Crystal record: MgYSc4 (P4/mmm)

The starting structure is a calculated one from the Alexandria database (agm005906342).

Method
Our DFT code relaxed the cell in r2SCAN, with our DFT code's soft PAW datasets, plane waves to 500 eV, Gaussian smearing of 0.1 eV. That geometry also served for the hybrid HSE06 (our DFT code). A copy was also relaxed with PBEsol (our DFT code) and the machine-learned potential PET-OMat-S.

Computing times, on virtual CPUs of a shared AMD EPYC server
Method | k-points | One run
r2SCAN (our DFT code) | 12×12×3 | 55 s on 1 CPU
r2SCAN (VASP) | 12×12×3 | not given
PBEsol (our DFT code) | 12×12×3 | 28 s on 1 CPU
r2SCAN+D3(BJ)+SOC (our DFT code) | 12×12×3 | 2.8 min on 2 CPUs
MS1 (VASP) | 12×12×3 | not given
HSE06 (our DFT code) | 11×11×3 | 35 s on 6 CPUs
HSE03 (our DFT code) | 11×11×3 | 46 s on 6 CPUs
PET-OMat-S | n/a | under 1 s on 1 CPU
One run is the wall time to compute the 6-atom cell from scratch, at fixed geometry with those k-points, plus any analysis of its bands, orbitals and charges, which differs between methods.

HSE06 tends to make a metal's bands too wide and its moments too large, so a GGA is often nearer to measurement. The density of states is a broadened average over interpolated bands, and can be 20% or more from the value at the Fermi level itself.

Structure
The crystal is tetragonal (P4/mmm). Its primitive cell in JSON:
{"lattice_angstrom": [[3.4131, 0.0, 0.0], [0.0, 3.4131, 0.0], [0.0, 0.0, 13.3058]], "species": ["Mg", "Sc", "Sc", "Sc", "Sc", "Y"], "fractional": [[0.5, 0.5, 0.5], [0.0, 0.0, 0.3462], [0.0, 0.0, 0.6538], [0.5, 0.5, 0.1837], [0.5, 0.5, 0.8163], [0.0, 0.0, 0.0]]}

Stability
At 0 K, PBEsol finds no imaginary vibration at the zone centre. In r2SCAN it is unstable against its elements.

Properties
Property | Method and value
Formation energy (eV/atom) | r2SCAN gives 0.024, PBEsol gives 0.022, PET-OMat-S gives 0.024
Volume per atom (Å³) | r2SCAN gives 25.83, PBEsol gives 24.59, PET-OMat-S gives 25.61
Bulk modulus (GPa) | PBEsol gives 50, PET-OMat-S gives 46
Density of states at E_F (states/eV per atom) | r2SCAN gives 1.54, HSE06 gives 1.12, PBEsol gives 1.61
Shear modulus (GPa) | PBEsol gives 27, PET-OMat-S gives 20
Debye temperature from elasticity (K) | PBEsol gives 324, PET-OMat-S gives 285

It has no band gap in r2SCAN, and the states at the Fermi level are mainly Sc d. It has none in HSE06 or HSE03 either.